Relaxed structures: MgZnTi2O6

Biaxial strain was applied to MgZnTi2O6 in the (0001) plane. Positive strain is tensile. The atoms and the rest of the lattice relaxed, so that the only stress is the imposed one.

MgZnTi2O6 (R3), relaxed in PBE (GPAW):
{"group": "R3", "cell": {"a": 5.109, "c": 14.059}, "sites": [["Mg", "3a", 0, 0, 0.6451], ["O", "9b", 0.0167, 0.6429, 0.4195], ["O", "9b", 0.0349, 0.3493, 0.9115], ["Ti", "3a", 0, 0, 0.1457], ["Ti", "3a", 0, 0, 0.8558], ["Zn", "3a", 0, 0, 0.3605]]}

MgZnTi2O6 (R3), -0.5% biaxial strain in the (0001) plane, relaxed in PBE (GPAW):
{"group": "R3", "cell": {"a": 5.084, "c": 14.11}, "sites": [["Mg", "3a", 0, 0, 0.3544], ["O", "9b", 0.0162, 0.3678, 0.4218], ["O", "9b", 0.0403, 0.69, 0.9138], ["Ti", "3a", 0, 0, 0.1443], ["Ti", "3a", 0, 0, 0.8542], ["Zn", "3a", 0, 0, 0.6401]]}

MgZnTi2O6 (R3), +0.5% biaxial strain in the (0001) plane, relaxed in PBE (GPAW):
{"group": "R3", "cell": {"a": 5.135, "c": 14.008}, "sites": [["Mg", "3a", 0, 0, 0.3553], ["O", "9b", 0.0158, 0.3686, 0.4219], ["O", "9b", 0.0407, 0.6908, 0.9139], ["Ti", "3a", 0, 0, 0.144], ["Ti", "3a", 0, 0, 0.8544], ["Zn", "3a", 0, 0, 0.6388]]}

MgZnTi2O6 (R3), +1% biaxial strain in the (0001) plane, relaxed in PBE (GPAW):
{"group": "R3", "cell": {"a": 5.16, "c": 13.959}, "sites": [["Mg", "3a", 0, 0, 0.3558], ["O", "9b", 0.0155, 0.369, 0.422], ["O", "9b", 0.0408, 0.6912, 0.9139], ["Ti", "3a", 0, 0, 0.1438], ["Ti", "3a", 0, 0, 0.8545], ["Zn", "3a", 0, 0, 0.6382]]}

MgZnTi2O6 (R3), +1% biaxial strain in the (0001) plane, other dimensions held, relaxed in PBE (GPAW):
{"group": "R3", "cell": {"a": 5.16, "c": 14.059}, "sites": [["Mg", "3a", 0, 0, 0.3555], ["O", "9b", 0.0152, 0.369, 0.4222], ["O", "9b", 0.0407, 0.6914, 0.9137], ["Ti", "3a", 0, 0, 0.1439], ["Ti", "3a", 0, 0, 0.8545], ["Zn", "3a", 0, 0, 0.6384]]}
